Relaxed structures: Al2NP

Biaxial strain was applied to Al2NP in the (0001) plane. Positive strain is tensile. Indices refer to the conventional cell of the ordered crystal (P3m1). The atoms and the rest of the lattice relaxed, so that the only stress is the imposed one.

Al2NP (P3m1), -0.75% biaxial strain in the (0001) plane, relaxed in PBE (GPAW):
{"group": "P3m1", "cell": {"a": 3.467, "c": 5.82}, "sites": [["Al", "1a", 0, 0, 0.5464], ["Al", "1c", "2/3", "1/3", 0.9604], ["N", "1a", 0, 0, 0.8754], ["P", "1c", "2/3", "1/3", 0.3678]]}

Al2NP (P3m1), +0.75% biaxial strain in the (0001) plane, relaxed in PBE (GPAW):
{"group": "P3m1", "cell": {"a": 3.519, "c": 5.778}, "sites": [["Al", "1a", 0, 0, 0.5449], ["Al", "1c", "2/3", "1/3", 0.9589], ["N", "1a", 0, 0, 0.876], ["P", "1c", "2/3", "1/3", 0.3702]]}

Al2NP (P3m1), +1.5% biaxial strain in the (0001) plane, relaxed in PBE (GPAW):
{"group": "P3m1", "cell": {"a": 3.545, "c": 5.757}, "sites": [["Al", "1a", 0, 0, 0.5441], ["Al", "1c", "2/3", "1/3", 0.9582], ["N", "1a", 0, 0, 0.8763], ["P", "1c", "2/3", "1/3", 0.3714]]}

Al2NP (P3m1), +1.5% biaxial strain in the (0001) plane, other dimensions held, relaxed in PBE (GPAW):
{"group": "P3m1", "cell": {"a": 3.545, "c": 5.8}, "sites": [["Al", "1a", 0, 0, 0.5444], ["Al", "1c", "2/3", "1/3", 0.9591], ["N", "1a", 0, 0, 0.8753], ["P", "1c", "2/3", "1/3", 0.3712]]}
